Relaxed structures: HfZrN2

A uniaxial stress strained HfZrN2 along [1-100]. Positive strain is tensile. The atoms and the rest of the lattice relaxed, so that the only stress is the imposed one.

HfZrN2 (P-6m2), -0.75% uniaxial strain along [1-100], relaxed in PBEsol (VASP):
{"group": "Amm2", "cell": {"a": 5.42, "b": 3.148, "c": 5.401}, "sites": [["Hf", "2a", 0, 0, 0.0002], ["N", "4c", 0.2459, 0, 0.3333], ["Zr", "2b", 0.5, 0, 0.6665]]}

HfZrN2 (P-6m2), -1.5% uniaxial strain along [1-100], relaxed in PBEsol (VASP):
{"group": "Amm2", "cell": {"a": 5.428, "b": 3.154, "c": 5.36}, "sites": [["Hf", "2a", 0, 0, 0.0003], ["N", "4c", 0.2458, 0, 0.3333], ["Zr", "2b", 0.5, 0, 0.6665]]}

HfZrN2 (P-6m2), -2.25% uniaxial strain along [1-100], relaxed in PBEsol (VASP):
{"group": "Amm2", "cell": {"a": 5.436, "b": 3.161, "c": 5.319}, "sites": [["Hf", "2a", 0, 0, 0.0003], ["N", "4c", 0.2458, 0, 0.3332], ["Zr", "2b", 0.5, 0, 0.6666]]}

HfZrN2 (P-6m2), -2.25% uniaxial strain along [1-100], other dimensions held, relaxed in PBEsol (VASP):
{"group": "Amm2", "cell": {"a": 5.412, "b": 3.142, "c": 5.319}, "sites": [["Hf", "2a", 0, 0, 0.0001], ["N", "4c", 0.2459, 0, 0.3333], ["Zr", "2b", 0.5, 0, 0.6667]]}
